Relaxed structures: ZnAl

Films of ZnAl with (100) faces were cut to different thicknesses. Each has the bulk's composition, and bare surfaces. Indices refer to the conventional cell of the ordered crystal (P4/nmm). On the cubic axes of the simpler crystal in which Al and Zn aren't told apart, (100) is of the type {110}. The in-plane lattice was held at the bulk's, and all atoms relaxed.

ZnAl (P4/nmm), relaxed in r2SCAN:
{"group": "P4/nmm", "origin": 2, "cell": {"a": 2.804, "c": 7.72}, "sites": [["Al", "2c", 0.25, 0.25, 0.3677], ["Zn", "2c", 0.25, 0.25, 0.8812]]}

ZnAl (P4/nmm), relaxed in PBEsol:
{"group": "P4/nmm", "origin": 2, "cell": {"a": 2.805, "c": 7.716}, "sites": [["Al", "2c", 0.25, 0.25, 0.3659], ["Zn", "2c", 0.25, 0.25, 0.8826]]}

The (100) surface of ZnAl (P4/nmm), 4.2 Å film, relaxed in r2SCAN:
6
Lattice="2.8036 0 0 0 7.7194 0 0 0 15.8128" pbc="T T F"
Al 0 2.856 6.524
Zn 0 6.78 6.593
Zn 1.402 0.947 7.906
Al 1.402 4.858 7.906
Zn 0 6.78 9.22
Al 0 2.856 9.289

The (100) surface of ZnAl (P4/nmm), 4.2 Å film, relaxed in PBEsol:
6
Lattice="2.8052 0 0 0 7.7153 0 0 0 15.8128" pbc="T T F"
Al 0 2.844 6.516
Zn 0 6.788 6.592
Zn 1.403 0.942 7.906
Al 1.403 4.858 7.906
Zn 0 6.788 9.221
Al 0 2.844 9.297

The (100) surface of ZnAl (P4/nmm), 7.0 Å film, relaxed in r2SCAN:
10
Lattice="2.8036 0 0 0 7.7194 0 0 0 18.6255" pbc="T T F"
Al 0 2.82 6.638
Zn 0 6.8 6.596
Al 1.402 4.917 7.83
Zn 1.402 0.889 7.873
Al 0 2.885 9.313
Zn 0 6.778 9.313
Zn 1.402 0.889 10.752
Al 1.402 4.917 10.795
Al 0 2.82 11.987
Zn 0 6.8 12.029

The (100) surface of ZnAl (P4/nmm), 7.0 Å film, relaxed in PBEsol:
10
Lattice="2.8052 0 0 0 7.7153 0 0 0 18.6255" pbc="T T F"
Al 0 2.8 6.629
Zn 0 6.818 6.602
Al 1.403 4.919 7.812
Zn 1.403 0.885 7.894
Al 0 2.884 9.313
Zn 0 6.768 9.313
Zn 1.403 0.885 10.731
Al 1.403 4.919 10.814
Al 0 2.8 11.996
Zn 0 6.818 12.024

The (100) surface of ZnAl (P4/nmm), 9.8 Å film, relaxed in r2SCAN:
14
Lattice="2.8036 0 0 0 7.7194 0 0 0 21.4383" pbc="T T F"
Al 0 2.861 6.528
Zn 0 6.787 6.668
Al 1.402 4.871 7.837
Zn 1.402 0.928 7.873
Al 0 2.847 9.286
Zn 0 6.792 9.392
Zn 1.402 0.983 10.719
Al 1.402 4.8 10.719
Zn 0 6.792 12.046
Al 0 2.847 12.152
Zn 1.402 0.928 13.565
Al 1.402 4.871 13.601
Zn 0 6.787 14.77
Al 0 2.861 14.91

The (100) surface of ZnAl (P4/nmm), 9.8 Å film, relaxed in PBEsol:
14
Lattice="2.8052 0 0 0 7.7153 0 0 0 21.4383" pbc="T T F"
Al 0 2.842 6.519
Zn 0 6.8 6.673
Al 1.403 4.874 7.826
Zn 1.403 0.922 7.889
Al 0 2.84 9.283
Zn 0 6.794 9.394
Zn 1.403 0.976 10.719
Al 1.403 4.805 10.719
Zn 0 6.794 12.044
Al 0 2.84 12.155
Zn 1.403 0.922 13.549
Al 1.403 4.874 13.612
Zn 0 6.8 14.765
Al 0 2.842 14.919

The (100) surface of ZnAl (P4/nmm), 12.7 Å film, relaxed in r2SCAN:
18
Lattice="2.8036 0 0 0 7.7194 0 0 0 24.251" pbc="T T F"
Al 0 2.825 6.604
Zn 0 6.8 6.613
Al 1.402 4.903 7.849
Zn 1.402 0.892 7.887
Al 0 2.847 9.345
Zn 0 6.801 9.389
Zn 1.402 0.942 10.736
Al 1.402 4.863 10.703
Al 0 2.857 12.126
Zn 0 6.79 12.126
Zn 1.402 0.942 13.515
Al 1.402 4.863 13.548
Al 0 2.847 14.906
Zn 0 6.801 14.862
Zn 1.402 0.892 16.364
Al 1.402 4.903 16.402
Al 0 2.825 17.647
Zn 0 6.8 17.638

The (100) surface of ZnAl (P4/nmm), 12.7 Å film, relaxed in PBEsol:
18
Lattice="2.8052 0 0 0 7.7153 0 0 0 24.251" pbc="T T F"
Al 0 2.799 6.591
Zn 0 6.821 6.61
Al 1.403 4.906 7.82
Zn 1.403 0.885 7.909
Al 0 2.84 9.341
Zn 0 6.8 9.385
Zn 1.403 0.932 10.74
Al 1.403 4.871 10.7
Al 0 2.848 12.126
Zn 0 6.798 12.126
Zn 1.403 0.932 13.511
Al 1.403 4.871 13.551
Al 0 2.84 14.91
Zn 0 6.8 14.866
Zn 1.403 0.885 16.342
Al 1.403 4.906 16.432
Zn 0 6.821 17.641
Al 0 2.799 17.66
